Relaxed structures: CaCO3

Hydrostatic pressure was applied to CaCO3. The atoms and the lattice relaxed at each pressure.

CaCO3 (R-3c), at 2.5 GPa, relaxed in r2SCAN (VASP):
{"group": "R-3c", "cell": {"a": 4.997, "c": 16.622}, "sites": [["C", "6a", 0, 0, 0.25], ["Ca", "6b", 0, 0, 0], ["O", "18e", 0, 0.2579, 0.25]]}

CaCO3 (R-3c), at 2.5 GPa, relaxed in PBEsol (VASP):
{"group": "R-3c", "cell": {"a": 4.983, "c": 16.508}, "sites": [["C", "6a", 0, 0, 0.25], ["Ca", "6b", 0, 0, 0], ["O", "18e", 0, 0.2593, 0.25]]}

CaCO3 (R-3c), at 2.5 GPa, relaxed in LDA (GPAW):
{"group": "R-3c", "cell": {"a": 4.937, "c": 16.107}, "sites": [["C", "6a", 0, 0, 0.25], ["Ca", "6b", 0, 0, 0], ["O", "18e", 0, 0.2595, 0.75]]}

CaCO3 (R-3c), at 5 GPa, relaxed in LDA (GPAW):
{"group": "R-3c", "cell": {"a": 4.925, "c": 15.798}, "sites": [["C", "6a", 0, 0, 0.25], ["Ca", "6b", 0, 0, 0], ["O", "18e", 0, 0.2598, 0.25]]}

CaCO3 (R-3c), at 7.5 GPa, relaxed in r2SCAN (VASP):
{"group": "R-3c", "cell": {"a": 4.966, "c": 16.007}, "sites": [["C", "6a", 0, 0, 0.25], ["Ca", "6b", 0, 0, 0], ["O", "18e", 0, 0.2587, 0.25]]}

CaCO3 (R-3c), at 7.5 GPa, relaxed in PBEsol (VASP):
{"group": "R-3c", "cell": {"a": 4.953, "c": 15.866}, "sites": [["C", "6a", 0, 0, 0.25], ["Ca", "6b", 0, 0, 0], ["O", "18e", 0, 0.26, 0.75]]}

CaCO3 (R-3c), at 7.5 GPa, relaxed in LDA (GPAW):
{"group": "R-3c", "cell": {"a": 4.916, "c": 15.498}, "sites": [["C", "6a", 0, 0, 0.25], ["Ca", "6b", 0, 0, 0], ["O", "18e", 0, 0.2598, 0.25]]}
